Relaxed structures: SiSn

The crystal structure of SiSn was changed from R3m to rocksalt, zinc blende or CsCl type. The composition was held, and the atoms and the lattice relaxed within each structure's symmetry.

SiSn (R3m), unstable to distortion according to a learned potential, relaxed in PBE (VASP):
{"group": "R3m", "cell": {"a": 4.249, "c": 53.216}, "sites": [["Si", "3a", 0, 0, 0.044], ["Si", "3a", 0, 0, 0.3094], ["Si", "3a", 0, 0, 0.4439], ["Si", "3a", 0, 0, 0.6544], ["Si", "3a", 0, 0, 0.6989], ["Sn", "3a", 0, 0, 0.0936], ["Sn", "3a", 0, 0, 0.2601], ["Sn", "3a", 0, 0, 0.4928], ["Sn", "3a", 0, 0, 0.85], ["Sn", "3a", 0, 0, 0.903]]}
